Monoclinic Ta2NbWS8 from first principles

This crystal was built from Ta2NbWO8 (C2/m; itself made from NbO2 by substitution) by rearranging the Nb and W atoms into a pattern of space group P2/m, then replacing O by S.

VASP relaxed the cell in PBE, with PBE PAW potentials (S, Nb_sv, Ta_pv, W_sv), a 520 eV cutoff, Gaussian smearing of 0.1 eV. A copy was also relaxed with the machine-learned potential PET-MAD-S 1.6.

Computing times, on virtual CPUs of a shared server
Method | k-points | One run
PBE (VASP) | 5×9×3 | 4 min on 2 CPUs
r2SCAN (VASP) | 5×9×3 | 6 min on 4 CPUs
PET-MAD-S 1.6 | n/a | under 1 s on 1 CPU
One run is the wall time to compute the 12-atom cell from scratch, at fixed geometry with those k-points, plus any analysis of its bands, orbitals and charges, which differs between methods.

A machine-learned potential finds that this structure, once disturbed, distorts and gains at least 21 meV per atom. The density of states is a broadened average over interpolated bands, and can be 20% or more from the value at the Fermi level itself. The formation energy's elemental references include the S8 molecule.

data_Ta2NbWS8
_symmetry_space_group_name_H-M 'P2/m'
_symmetry_Int_Tables_number 10
_cell_length_a 6.189
_cell_length_b 3.31
_cell_length_c 11.368
_cell_angle_alpha 90
_cell_angle_beta 90.1
_cell_angle_gamma 90
loop_
_atom_site_label
_atom_site_fract_x
_atom_site_fract_y
_atom_site_fract_z
S1 0.83 0 0.1272
S2 0.169 0 0.3771
S3 0.3322 0.5 0.1279
S4 0.3208 0.5 0.6221
Nb1 0 0.5 0
W1 0 0.5 0.5
Ta1 0.5001 0 0.2541

Method | Formation energy (eV/atom) | Volume per atom (Å³) | Bulk modulus (GPa) | Density of states within 0.4 eV of E_F (states/eV per atom)
PBE | −0.749 | 19.40 | n/a | 0.56
PET-MAD-S 1.6 | n/a | 19.03 | 77 | n/a

It has no band gap in PBE, and the states at the Fermi level are mainly W d, Ta d, S p and Nb d.

At 0 K, PET-MAD-S 1.6 finds it unstable, with imaginary vibration in a supercell of 24 atoms (down to 196i cm⁻¹).